Relaxed structures: HfHgS2

In HfHgS2, every S atom was replaced by Se or Te. Each began in the structure of HfHgS2, and the atoms and the lattice relaxed within its symmetry.

HfHgS2 (R-3m), relaxed in PBEsol (Quantum ESPRESSO):
{"group": "R-3m", "cell": {"a": 3.55, "c": 27.951}, "sites": [["Hf", "3b", 0, 0, 0.5], ["Hg", "3a", 0, 0, 0], ["S", "6c", 0, 0, 0.1141]]}

HfHgS2 (R-3m), relaxed in optB88-vdW (VASP):
{"group": "R-3m", "cell": {"a": 3.612, "c": 28.819}, "sites": [["Hf", "3b", 0, 0, 0.5], ["Hg", "3a", 0, 0, 0], ["S", "6c", 0, 0, 0.116]]}

HfHgS2 (R-3m), relaxed in vdW-DF3-opt1 (Quantum ESPRESSO):
{"group": "R-3m", "cell": {"a": 3.561, "c": 28.019}, "sites": [["Hf", "3b", 0, 0, 0.5], ["Hg", "3a", 0, 0, 0], ["S", "6c", 0, 0, 0.1142]]}

HfHgS2 (R-3m), relaxed in SCAN (VASP):
{"group": "R-3m", "cell": {"a": 3.601, "c": 29.234}, "sites": [["Hf", "3b", 0, 0, 0.5], ["Hg", "3a", 0, 0, 0], ["S", "6c", 0, 0, 0.1175]]}

HfHgS2 (R-3m), relaxed in PBE0 (VASP):
{"group": "R-3m", "cell": {"a": 3.614, "c": 31.932}, "sites": [["Hf", "3b", 0, 0, 0.5], ["Hg", "3a", 0, 0, 0], ["S", "6c", 0, 0, 0.1217]]}

HfHgSe2 (R-3m), unstable to distortion according to a learned potential, relaxed in PBEsol (Quantum ESPRESSO):
{"group": "R-3m", "cell": {"a": 3.67, "c": 29.333}, "sites": [["Hf", "3b", 0, 0, 0.5], ["Hg", "3a", 0, 0, 0], ["Se", "6c", 0, 0, 0.1125]]}

HfHgSe2 (R-3m), unstable to distortion according to a learned potential, relaxed in optB88-vdW (VASP):
{"group": "R-3m", "cell": {"a": 3.736, "c": 30.19}, "sites": [["Hf", "3b", 0, 0, 0.5], ["Hg", "3a", 0, 0, 0], ["Se", "6c", 0, 0, 0.1141]]}

HfHgSe2 (R-3m), unstable to distortion according to a learned potential, relaxed in vdW-DF3-opt1 (Quantum ESPRESSO):
{"group": "R-3m", "cell": {"a": 3.681, "c": 29.425}, "sites": [["Hf", "3b", 0, 0, 0.5], ["Hg", "3a", 0, 0, 0], ["Se", "6c", 0, 0, 0.1127]]}

HfHgSe2 (R-3m), unstable to distortion according to a learned potential, relaxed in SCAN (VASP):
{"group": "R-3m", "cell": {"a": 3.723, "c": 30.639}, "sites": [["Hf", "3b", 0, 0, 0.5], ["Hg", "3a", 0, 0, 0], ["Se", "6c", 0, 0, 0.1158]]}

HfHgSe2 (R-3m), unstable to distortion according to a learned potential, relaxed in PBE0 (VASP):
{"group": "R-3m", "cell": {"a": 3.735, "c": 32.986}, "sites": [["Hf", "3b", 0, 0, 0.5], ["Hg", "3a", 0, 0, 0], ["Se", "6c", 0, 0, 0.1194]]}

HfHgTe2 (R-3m), unstable to distortion according to a learned potential, relaxed in PBEsol (Quantum ESPRESSO):
{"group": "R-3m", "cell": {"a": 3.843, "c": 31.524}, "sites": [["Hf", "3b", 0, 0, 0.5], ["Hg", "3a", 0, 0, 0], ["Te", "6c", 0, 0, 0.1097]]}

HfHgTe2 (R-3m), unstable to distortion according to a learned potential, relaxed in optB88-vdW (VASP):
{"group": "R-3m", "cell": {"a": 3.939, "c": 32.416}, "sites": [["Hf", "3b", 0, 0, 0.5], ["Hg", "3a", 0, 0, 0], ["Te", "6c", 0, 0, 0.1117]]}

HfHgTe2 (R-3m), unstable to distortion according to a learned potential, relaxed in vdW-DF3-opt1 (Quantum ESPRESSO):
{"group": "R-3m", "cell": {"a": 3.863, "c": 31.693}, "sites": [["Hf", "3b", 0, 0, 0.5], ["Hg", "3a", 0, 0, 0], ["Te", "6c", 0, 0, 0.1101]]}

HfHgTe2 (R-3m), unstable to distortion according to a learned potential, relaxed in SCAN (VASP):
{"group": "R-3m", "cell": {"a": 3.942, "c": 32.974}, "sites": [["Hf", "3b", 0, 0, 0.5], ["Hg", "3a", 0, 0, 0], ["Te", "6c", 0, 0, 0.1137]]}

HfHgSe2 (R-3m), held on the lattice of HfHgS2, relaxed in r2SCAN (VASP) (doubtful: two programs disagree under PBEsol):
{"group": "R-3m", "cell": {"a": 3.616, "c": 29.584}, "sites": [["Hf", "3b", 0, 0, 0.5], ["Hg", "3a", 0, 0, 0], ["Se", "6c", 0, 0, 0.1123]]}

HfHgSe2 (R-3m), held on the lattice of HfHgS2, relaxed in PBEsol (Quantum ESPRESSO) (doubtful: two programs disagree under PBEsol):
{"group": "R-3m", "cell": {"a": 3.549, "c": 27.904}, "sites": [["Hf", "3b", 0, 0, 0.5], ["Hg", "3a", 0, 0, 0], ["Se", "6c", 0, 0, 0.1082]]}

HfHgSe2 (R-3m), held on the lattice of HfHgS2, relaxed in optB88-vdW (VASP):
{"group": "R-3m", "cell": {"a": 3.61, "c": 28.794}, "sites": [["Hf", "3b", 0, 0, 0.5], ["Hg", "3a", 0, 0, 0], ["Se", "6c", 0, 0, 0.11]]}

HfHgSe2 (R-3m), held on the lattice of HfHgS2, relaxed in vdW-DF3-opt1 (Quantum ESPRESSO):
{"group": "R-3m", "cell": {"a": 3.562, "c": 27.994}, "sites": [["Hf", "3b", 0, 0, 0.5], ["Hg", "3a", 0, 0, 0], ["Se", "6c", 0, 0, 0.1085]]}

HfHgSe2 (R-3m), held on the lattice of HfHgS2, relaxed in SCAN (VASP):
{"group": "R-3m", "cell": {"a": 3.601, "c": 29.237}, "sites": [["Hf", "3b", 0, 0, 0.5], ["Hg", "3a", 0, 0, 0], ["Se", "6c", 0, 0, 0.1119]]}
